Relaxed structures: TiPtSe2Te2

A uniaxial stress strained TiPtSe2Te2 along [1-100]. Positive strain is tensile. The atoms and the rest of the lattice relaxed, so that the only stress is the imposed one.

TiPtSe2Te2 (P3m1), relaxed in r2SCAN+D3(BJ) (VASP):
{"group": "P3m1", "cell": {"a": 3.78, "c": 11.922}, "sites": [["Pt", "1a", 0, 0, 0.5158], ["Se", "1b", "1/3", "2/3", 0.6268], ["Se", "1c", "2/3", "1/3", 0.8633], ["Te", "1b", "1/3", "2/3", 0.1235], ["Te", "1c", "2/3", "1/3", 0.3946], ["Ti", "1a", 0, 0, 0.9759]]}

TiPtSe2Te2 (P3m1), relaxed in rev-vdW-DF2 (VASP):
{"group": "P3m1", "cell": {"a": 3.806, "c": 11.541}, "sites": [["Pt", "1a", 0, 0, 0.5123], ["Se", "1b", "1/3", "2/3", 0.6279], ["Se", "1c", "2/3", "1/3", 0.8619], ["Te", "1b", "1/3", "2/3", 0.1317], ["Te", "1c", "2/3", "1/3", 0.3865], ["Ti", "1a", 0, 0, 0.9797]]}

TiPtSe2Te2 (P3m1), -3% uniaxial strain along [1-100], relaxed in r2SCAN+D3(BJ) (VASP):
{"group": "Cm", "cell": {"a": 6.351, "b": 3.808, "c": 12.154, "beta": 91.31}, "sites": [["Pt", "2a", 0.0017, 0, 0.4824], ["Se", "2a", 0.1673, 0.5, 0.1375], ["Se", "2a", 0.3345, 0, 0.3717], ["Te", "2a", 0.1685, 0.5, 0.6037], ["Te", "2a", 0.3287, 0, 0.8791], ["Ti", "2a", 0.4993, 0.5, 0.0256]]}

TiPtSe2Te2 (P3m1), -3% uniaxial strain along [1-100], relaxed in rev-vdW-DF2 (VASP):
{"group": "Cm", "cell": {"a": 6.394, "b": 3.836, "c": 11.744, "beta": 91.24}, "sites": [["Pt", "2a", 0.0015, 0, 0.4856], ["Se", "2a", 0.1668, 0.5, 0.1393], ["Se", "2a", 0.335, 0, 0.3703], ["Te", "2a", 0.1678, 0.5, 0.612], ["Te", "2a", 0.3297, 0, 0.8709], ["Ti", "2a", 0.4992, 0.5, 0.0218]]}

TiPtSe2Te2 (P3m1), -1.5% uniaxial strain along [1-100], relaxed in r2SCAN+D3(BJ) (VASP):
{"group": "Cm", "cell": {"a": 6.449, "b": 3.794, "c": 12.033, "beta": 90.6}, "sites": [["Pt", "2a", 0.0008, 0, 0.4834], ["Se", "2a", 0.1668, 0.5, 0.1371], ["Se", "2a", 0.3341, 0, 0.3725], ["Te", "2a", 0.1673, 0.5, 0.6046], ["Te", "2a", 0.3313, 0, 0.8777], ["Ti", "2a", 0.4996, 0.5, 0.0247]]}

TiPtSe2Te2 (P3m1), -1.5% uniaxial strain along [1-100], relaxed in rev-vdW-DF2 (VASP):
{"group": "Cm", "cell": {"a": 6.493, "b": 3.821, "c": 11.636, "beta": 90.57}, "sites": [["Pt", "2a", 0.0008, 0, 0.4868], ["Se", "2a", 0.1666, 0.5, 0.1387], ["Se", "2a", 0.3343, 0, 0.3713], ["Te", "2a", 0.1671, 0.5, 0.6129], ["Te", "2a", 0.3318, 0, 0.8695], ["Ti", "2a", 0.4995, 0.5, 0.0209]]}

TiPtSe2Te2 (P3m1), +1.5% uniaxial strain along [1-100], relaxed in r2SCAN+D3(BJ) (VASP):
{"group": "Cm", "cell": {"a": 6.645, "b": 3.767, "c": 11.804, "beta": 90.52}, "sites": [["Pt", "2a", 0.0009, 0, 0.4853], ["Se", "2a", 0.1675, 0.5, 0.374], ["Se", "2a", 0.3333, 0, 0.1361], ["Te", "2a", 0.1655, 0.5, 0.8751], ["Te", "2a", 0.3339, 0, 0.6064], ["Ti", "2a", 0.4989, 0.5, 0.0232]]}

TiPtSe2Te2 (P3m1), +1.5% uniaxial strain along [1-100], relaxed in rev-vdW-DF2 (VASP):
{"group": "Cm", "cell": {"a": 6.69, "b": 3.791, "c": 11.451, "beta": 90.53}, "sites": [["Pt", "2a", 0.0008, 0, 0.4885], ["Se", "2a", 0.1676, 0.5, 0.3728], ["Se", "2a", 0.3332, 0, 0.1375], ["Te", "2a", 0.1655, 0.5, 0.8673], ["Te", "2a", 0.3337, 0, 0.614], ["Ti", "2a", 0.4992, 0.5, 0.0198]]}

TiPtSe2Te2 (P3m1), +3% uniaxial strain along [1-100], relaxed in r2SCAN+D3(BJ) (VASP):
{"group": "Cm", "cell": {"a": 6.743, "b": 3.756, "c": 11.679, "beta": 90.98}, "sites": [["Pt", "2a", 0.0017, 0, 0.4864], ["Se", "2a", 0.1684, 0.5, 0.3748], ["Se", "2a", 0.333, 0, 0.1355], ["Te", "2a", 0.1642, 0.5, 0.8735], ["Te", "2a", 0.3343, 0, 0.6075], ["Ti", "2a", 0.4984, 0.5, 0.0223]]}

TiPtSe2Te2 (P3m1), +3% uniaxial strain along [1-100], relaxed in rev-vdW-DF2 (VASP):
{"group": "Cm", "cell": {"a": 6.789, "b": 3.777, "c": 11.365, "beta": 90.96}, "sites": [["Pt", "2a", 0.0016, 0, 0.4891], ["Se", "2a", 0.1688, 0.5, 0.3735], ["Se", "2a", 0.3325, 0, 0.1369], ["Te", "2a", 0.1644, 0.5, 0.8665], ["Te", "2a", 0.3339, 0, 0.6145], ["Ti", "2a", 0.4987, 0.5, 0.0195]]}

TiPtSe2Te2 (P3m1), +3% uniaxial strain along [1-100], other dimensions held, relaxed in r2SCAN+D3(BJ) (VASP):
{"group": "Cm", "cell": {"a": 6.743, "b": 3.78, "c": 11.924, "beta": 90.0}, "sites": [["Pt", "2a", 0.0021, 0, 0.4852], ["Se", "2a", 0.1713, 0.5, 0.376], ["Se", "2a", 0.3298, 0, 0.1339], ["Te", "2a", 0.1671, 0.5, 0.8775], ["Te", "2a", 0.332, 0, 0.6036], ["Ti", "2a", 0.4977, 0.5, 0.0237]]}

TiPtSe2Te2 (P3m1), +3% uniaxial strain along [1-100], other dimensions held, relaxed in rev-vdW-DF2 (VASP):
{"group": "Cm", "cell": {"a": 6.789, "b": 3.806, "c": 11.541, "beta": 90.0}, "sites": [["Pt", "2a", 0.0037, 0, 0.4894], ["Se", "2a", 0.1731, 0.5, 0.3758], ["Se", "2a", 0.3279, 0, 0.1344], ["Te", "2a", 0.1652, 0.5, 0.8685], ["Te", "2a", 0.3334, 0, 0.6125], ["Ti", "2a", 0.4967, 0.5, 0.0195]]}
